Relaxed structures: Mg2HgZnS4

The amount of Se in Mg2HgZnS4 was varied, by putting it in place of one S atom (next to 4 Mg) in cells of 32 and 8 atoms. In each cell the atoms and the lattice relaxed.

Mg2HgZnS4 (R3m), relaxed in HSE06 (our DFT code):
{"group": "R3m", "cell": {"a": 4.003, "c": 39.401}, "sites": [["Hg", "3a", 0, 0, 0.0028], ["Mg", "3a", 0, 0, 0.2481], ["Mg", "3a", 0, 0, 0.4984], ["S", "3a", 0, 0, 0.0671], ["S", "3a", 0, 0, 0.3101], ["S", "3a", 0, 0, 0.5606], ["S", "3a", 0, 0, 0.8113], ["Zn", "3a", 0, 0, 0.7517]]}

Mg2HgZnS4 (R3m), relaxed in LDA (VASP):
{"group": "R3m", "cell": {"a": 3.938, "c": 38.907}, "sites": [["Hg", "3a", 0, 0, 0.0035], ["Mg", "3a", 0, 0, 0.2482], ["Mg", "3a", 0, 0, 0.4981], ["S", "3a", 0, 0, 0.0676], ["S", "3a", 0, 0, 0.3102], ["S", "3a", 0, 0, 0.5603], ["S", "3a", 0, 0, 0.8106], ["Zn", "3a", 0, 0, 0.7514]]}

Mg2HgZnS4 (R3m), relaxed in r2SCAN+rVV10 (VASP):
{"group": "R3m", "cell": {"a": 3.973, "c": 39.339}, "sites": [["Hg", "3a", 0, 0, 0.0035], ["Mg", "3a", 0, 0, 0.2478], ["Mg", "3a", 0, 0, 0.4983], ["S", "3a", 0, 0, 0.0677], ["S", "3a", 0, 0, 0.3095], ["S", "3a", 0, 0, 0.5602], ["S", "3a", 0, 0, 0.8111], ["Zn", "3a", 0, 0, 0.7519]]}

Mg2HgZnS4 (R3m), relaxed in HISS (our DFT code):
{"group": "R3m", "cell": {"a": 3.983, "c": 39.241}, "sites": [["Hg", "3a", 0, 0, 0.9971], ["Mg", "3a", 0, 0, 0.5017], ["Mg", "3a", 0, 0, 0.7517], ["S", "3a", 0, 0, 0.189], ["S", "3a", 0, 0, 0.4394], ["S", "3a", 0, 0, 0.6896], ["S", "3a", 0, 0, 0.9329], ["Zn", "3a", 0, 0, 0.2485]]}

Se substituting for S (next to 4 Mg) in Mg2HgZnS4 (R3m), 6.25% Se, relaxed in HSE06 (our DFT code):
{"group": "R3m", "cell": {"a": 8.032, "c": 39.521}, "sites": [["Hg", "3a", 0, 0, 0.5036], ["Hg", "9b", 0.0003, 0.5002, 0.5027], ["Mg", "3a", 0, 0, 0.7482], ["Mg", "3a", 0, 0, 0.9959], ["Mg", "9b", 0.0005, 0.5002, 0.9984], ["Mg", "9b", 0.1714, 0.3427, 0.0823], ["S", "3a", 0, 0, 0.3112], ["S", "3a", 0, 0, 0.5673], ["S", "3a", 0, 0, 0.8101], ["S", "9b", 0, 0.5, 0.567], ["S", "9b", 0.0021, 0.5011, 0.3108], ["S", "9b", 0.1669, 0.3339, 0.3939], ["S", "9b", 0.1674, 0.3348, 0.144], ["Se", "3a", 0, 0, 0.0603], ["Zn", "3a", 0, 0, 0.2516], ["Zn", "9b", 0.0004, 0.5002, 0.2514]]}

Se substituting for S (next to 4 Mg) in Mg2HgZnS4 (R3m), 6.25% Se, relaxed in PBEsol (our DFT code):
{"group": "R3m", "cell": {"a": 7.975, "c": 39.337}, "sites": [["Hg", "3a", 0, 0, 0.504], ["Hg", "9b", 0.0005, 0.5002, 0.5033], ["Mg", "3a", 0, 0, 0.7484], ["Mg", "3a", 0, 0, 0.9955], ["Mg", "9b", 0.0005, 0.5003, 0.9981], ["Mg", "9b", 0.1713, 0.3427, 0.0826], ["S", "3a", 0, 0, 0.3105], ["S", "3a", 0, 0, 0.5676], ["S", "3a", 0, 0, 0.8105], ["S", "9b", 0, 0.5, 0.5674], ["S", "9b", 0.0025, 0.5012, 0.3101], ["S", "9b", 0.167, 0.334, 0.3937], ["S", "9b", 0.1673, 0.3345, 0.1445], ["Se", "3a", 0, 0, 0.06], ["Zn", "3a", 0, 0, 0.2513], ["Zn", "9b", 0.0005, 0.5003, 0.2511]]}

Se substituting for S (next to 4 Mg) in Mg2HgZnS4 (R3m), 6.25% Se, relaxed in r2SCAN (our DFT code):
{"group": "R3m", "cell": {"a": 8.007, "c": 39.561}, "sites": [["Hg", "3a", 0, 0, 0.5042], ["Hg", "9b", 0.0004, 0.5002, 0.5032], ["Mg", "3a", 0, 0, 0.748], ["Mg", "3a", 0, 0, 0.9958], ["Mg", "9b", 0.0004, 0.5002, 0.9982], ["Mg", "9b", 0.1713, 0.3425, 0.0822], ["S", "3a", 0, 0, 0.3109], ["S", "3a", 0, 0, 0.5678], ["S", "3a", 0, 0, 0.8098], ["S", "9b", 0, 0.5, 0.5675], ["S", "9b", 0.0021, 0.5011, 0.3105], ["S", "9b", 0.1669, 0.3338, 0.3936], ["S", "9b", 0.1675, 0.3349, 0.1438], ["Se", "3a", 0, 0, 0.0601], ["Zn", "3a", 0, 0, 0.2517], ["Zn", "9b", 0.0003, 0.5002, 0.2515]]}

Se substituting for S (next to 4 Mg) in Mg2HgZnS4 (R3m), 6.25% Se, relaxed in HISS (our DFT code):
{"group": "R3m", "cell": {"a": 7.991, "c": 39.359}, "sites": [["Hg", "3a", 0, 0, 0.0036], ["Hg", "9b", 0.0004, 0.5002, 0.0028], ["Mg", "3a", 0, 0, 0.2484], ["Mg", "3a", 0, 0, 0.4958], ["Mg", "9b", 0.0004, 0.5002, 0.4983], ["Mg", "9b", 0.1713, 0.3426, 0.5825], ["S", "3a", 0, 0, 0.0672], ["S", "3a", 0, 0, 0.3104], ["S", "3a", 0, 0, 0.8109], ["S", "9b", 0, 0.5, 0.067], ["S", "9b", 0.0022, 0.5011, 0.8105], ["S", "9b", 0.1669, 0.3338, 0.8939], ["S", "9b", 0.1674, 0.3348, 0.6443], ["Se", "3a", 0, 0, 0.5603], ["Zn", "3a", 0, 0, 0.7515], ["Zn", "9b", 0.0004, 0.5002, 0.7513]]}

Se substituting for S (next to 4 Mg) in Mg2HgZnS4 (R3m), 25% Se, relaxed in HSE06 (our DFT code):
8
Lattice="4.052 0 0 -2.026 -3.5091 0 0 2.3394 -13.3137" pbc="T T T"
S 0 0 -12.465
Mg 0 0 -10.023
Se 2.026 1.17 -9.057
Mg 0 -2.339 -6.488
S 2.026 -1.17 -5.713
Zn 2.026 -1.17 -3.364
S 0 0 -2.678
Hg 0 0 -0.137

Se substituting for S (next to 4 Mg) in Mg2HgZnS4 (R3m), 25% Se, relaxed in PBEsol (our DFT code):
8
Lattice="4.0216 0 0 -2.0108 -3.4828 0 0 2.3219 -13.2548" pbc="T T T"
S 0 0 -12.429
Mg 0 0 -9.992
Se 2.011 1.161 -9.006
Mg 0 -2.322 -6.446
S 2.011 -1.161 -5.66
Zn 2.011 -1.161 -3.337
S 0 0 -2.679
Hg 0 0 -0.157

Se substituting for S (next to 4 Mg) in Mg2HgZnS4 (R3m), 25% Se, relaxed in r2SCAN (our DFT code):
8
Lattice="4.0403 0 0 -2.0202 -3.499 0 0 2.3327 -13.3184" pbc="T T T"
S 0 0 -12.459
Mg 0 0 -10.021
Se 2.02 1.166 -9.05
Mg 0 -2.333 -6.487
S 2.02 -1.166 -5.704
Zn 2.02 -1.166 -3.369
S 0 0 -2.697
Hg 0 0 -0.157

Se substituting for S (next to 4 Mg) in Mg2HgZnS4 (R3m), 25% Se, relaxed in LDA (VASP):
8
Lattice="3.9838 0 0 -1.9919 -3.4501 0 0 2.3001 -13.1495" pbc="T T T"
S 0 0 -12.321
Mg 0 0 -9.908
Se 1.992 1.15 -8.93
Mg 0 -2.3 -6.395
S 1.992 -1.15 -5.615
Zn 1.992 -1.15 -3.313
S 0 0 -2.666
Hg 0 0 -0.163

Se substituting for S (next to 4 Mg) in Mg2HgZnS4 (R3m), 25% Se, relaxed in r2SCAN+rVV10 (VASP):
8
Lattice="4.0224 0 0 -2.0112 -3.4835 0 0 2.3224 -13.2797" pbc="T T T"
S 0 0 -12.416
Mg 0 0 -9.99
Se 2.011 1.161 -9.021
Mg 0 -2.322 -6.468
S 2.011 -1.161 -5.688
Zn 2.011 -1.161 -3.358
S 0 0 -2.695
Hg 0 0 -0.163

Se substituting for S (next to 4 Mg) in Mg2HgZnS4 (R3m), 25% Se, relaxed in HISS (our DFT code):
8
Lattice="4.031 0 0 -2.0155 -3.491 0 0 2.3273 -13.2607" pbc="T T T"
S 0 0 -12.428
Mg 0 0 -9.991
Se 2.016 1.164 -9.022
Mg 0 -2.327 -6.459
S 2.016 -1.164 -5.679
Zn 2.016 -1.164 -3.345
S 0 0 -2.664
Hg 0 0 -0.14
